Relaxed structures: Li2CaSnO4

In Li2CaSnO4, every Sn atom was replaced by Si or Zr. Each began in the structure of Li2CaSnO4, and the atoms and the lattice relaxed within its symmetry.

Li2CaSnO4 (P-3m1), unstable to distortion according to a learned potential, relaxed in PBE+D3(BJ) (VASP):
{"group": "P-3m1", "cell": {"a": 3.223, "c": 11.437}, "sites": [["Ca", "1a", 0, 0, 0], ["Li", "2d", "1/3", "2/3", 0.8114], ["O", "2d", "1/3", "2/3", 0.1252], ["O", "2d", "1/3", "2/3", 0.4093], ["Sn", "1b", 0, 0, 0.5]]}
